Crystal record: Hf2Ta3C5 (Immm)

The starting structure is that of TaC (Fm-3m), with 2/5 of the Ta replaced by Hf in one ordered arrangement.

PBEsol: plane-wave DFT, gave the structure
PET-OMat-S: machine-learned potential, relaxed for itself

Computing times, on virtual CPUs of a shared Intel Xeon (Granite Rapids) server
Method | k-points | One run
PBEsol | 9×9×9 | 70 s on 2 CPUs
PET-OMat-S | n/a | under 1 s on 1 CPU
One run is the wall time to compute the 10-atom cell from scratch, at fixed geometry with those k-points, plus any analysis of its bands, orbitals and charges, which differs between methods.

The density of states is a broadened average over interpolated bands, and can be 20% or more from the value at the Fermi level itself. The formation energy's elemental references include diamond-cubic C.

The crystal is orthorhombic (Immm). Its primitive cell in extended XYZ format, in Å:
10
Lattice="-3.1817 0 0 0 4.5026 0 1.5909 -2.2513 -7.9561" pbc="T T T"
C -1.591 0 -4.827
C 0 2.251 -3.129
C -1.591 0 -1.548
C 0 2.251 0
C 0 2.251 -6.408
Hf -1.591 2.251 -4.786
Hf 0 0 -3.17
Ta -1.591 2.251 -1.563
Ta 0 0 0
Ta 0 0 -6.393

Formation energy (eV/atom): PBEsol gives −0.837, PET-OMat-S gives −0.817
Volume per atom (Å³): PBEsol gives 11.40, PET-OMat-S gives 11.69
Bulk modulus (GPa): PBEsol gives 306, PET-OMat-S gives 277
Density of states at E_F (states/eV per atom): PBEsol gives 0.30
Shear modulus (GPa): PBEsol gives 224, PET-OMat-S gives 188
Highest phonon at Γ (cm⁻¹): PBEsol gives 656, PET-OMat-S gives 629

It has no band gap in PBEsol, and the states at the Fermi level are mainly Ta d and C p.

At 0 K, PBEsol finds no imaginary vibration at the zone centre.